Relaxed structures: CaCoNiAs2

Films of CaCoNiAs2 with (100) faces were cut to different thicknesses. Each has the bulk's composition, and bare surfaces. The in-plane lattice was held at the bulk's, and all atoms relaxed.

The (100) surface of CaCoNiAs2 (I-4m2), 4.0 Å film, spin-polarized, relaxed in PBEsol (VASP):
10
Lattice="3.9871 0 0 0 10.0213 0 0 0 14.9936" pbc="T T F"
As 1.994 2.021 6.018
As 1.994 8.081 5.951
Ni 0 7.432 6.712
Co 0 2.541 6.848
Ca 1.994 4.979 7.21
Ca 0 9.989 7.784
Co 1.994 7.551 8.145
Ni 1.994 2.422 8.281
As 0 3.07 9.042
As 0 7.032 8.976

The (100) surface of CaCoNiAs2 (I-4m2), 6.0 Å film, spin-polarized, relaxed in PBEsol (VASP):
15
Lattice="3.9871 0 0 0 10.0213 0 0 0 16.9872" pbc="T T F"
As 1.994 1.487 6.285
As 1.994 8.629 6.379
Ca 1.994 4.894 6.512
Co 0 2.355 6.726
Ni 0 7.689 6.736
Ca 0 0.04 8.494
Ni 1.994 2.432 8.494
As 0 3.681 8.494
As 0 6.331 8.494
Co 1.994 7.559 8.494
Co 0 2.355 10.261
Ni 0 7.689 10.252
Ca 1.994 4.894 10.475
As 1.994 8.629 10.608
As 1.994 1.487 10.702

The (100) surface of CaCoNiAs2 (I-4m2), 8.0 Å film, spin-polarized, relaxed in PBEsol (VASP):
20
Lattice="3.9871 0 0 0 10.0213 0 0 0 18.9808" pbc="T T F"
As 1.994 1.87 6.139
As 1.994 8.265 6.19
Ca 1.994 4.974 6.519
Ni 0 7.386 6.731
Co 0 2.635 6.773
Ca 0 0.021 8.017
Ni 1.994 2.553 8.423
Co 1.994 7.411 8.381
As 0 3.714 8.722
As 0 6.267 8.664
As 1.994 1.256 10.317
As 1.994 8.724 10.259
Co 0 2.4 10.599
Ni 0 7.563 10.558
Ca 1.994 5.031 10.964
Ni 1.994 2.376 12.25
Co 1.994 7.646 12.207
Ca 0 9.985 12.462
As 0 3.255 12.791
As 0 6.881 12.842
